Relaxed structures: Sr2TiNbO6

A uniaxial stress strained Sr2TiNbO6 along [001]. Positive strain is tensile. The atoms and the rest of the lattice relaxed, so that the only stress is the imposed one.

Sr2TiNbO6 (P4/mmm), -2.4% uniaxial strain along [001], relaxed in PBEsol (VASP):
{"group": "P4/mmm", "cell": {"a": 3.983, "c": 7.726}, "sites": [["Nb", "1c", 0.5, 0.5, 0], ["O", "2e", 0, 0.5, 0.5], ["O", "2f", 0, 0.5, 0], ["O", "2h", 0.5, 0.5, 0.2524], ["Sr", "2g", 0, 0, 0.2645], ["Ti", "1d", 0.5, 0.5, 0.5]]}

Sr2TiNbO6 (P4/mmm), -1.2% uniaxial strain along [001], relaxed in PBEsol (VASP):
{"group": "P4/mmm", "cell": {"a": 3.973, "c": 7.821}, "sites": [["Nb", "1c", 0.5, 0.5, 0], ["O", "2e", 0, 0.5, 0.5], ["O", "2f", 0, 0.5, 0], ["O", "2h", 0.5, 0.5, 0.252], ["Sr", "2g", 0, 0, 0.2649], ["Ti", "1d", 0.5, 0.5, 0.5]]}

Sr2TiNbO6 (P4/mmm), +1.2% uniaxial strain along [001], relaxed in PBEsol (VASP):
{"group": "P4/mmm", "cell": {"a": 3.954, "c": 8.011}, "sites": [["Nb", "1c", 0.5, 0.5, 0], ["O", "2e", 0, 0.5, 0.5], ["O", "2f", 0, 0.5, 0], ["O", "2h", 0.5, 0.5, 0.2513], ["Sr", "2g", 0, 0, 0.2661], ["Ti", "1d", 0.5, 0.5, 0.5]]}

Sr2TiNbO6 (P4/mmm), +2.4% uniaxial strain along [001], relaxed in PBEsol (VASP):
{"group": "P4/mmm", "cell": {"a": 3.945, "c": 8.106}, "sites": [["Nb", "1c", 0.5, 0.5, 0], ["O", "2e", 0, 0.5, 0.5], ["O", "2f", 0, 0.5, 0], ["O", "2h", 0.5, 0.5, 0.2508], ["Sr", "2g", 0, 0, 0.2667], ["Ti", "1d", 0.5, 0.5, 0.5]]}

Sr2TiNbO6 (P4/mmm), +2.4% uniaxial strain along [001], other dimensions held, relaxed in PBEsol (VASP):
{"group": "P4/mmm", "cell": {"a": 3.963, "c": 8.106}, "sites": [["Nb", "1c", 0.5, 0.5, 0], ["O", "2e", 0, 0.5, 0.5], ["O", "2f", 0, 0.5, 0], ["O", "2h", 0.5, 0.5, 0.2507], ["Sr", "2g", 0, 0, 0.2668], ["Ti", "1d", 0.5, 0.5, 0.5]]}
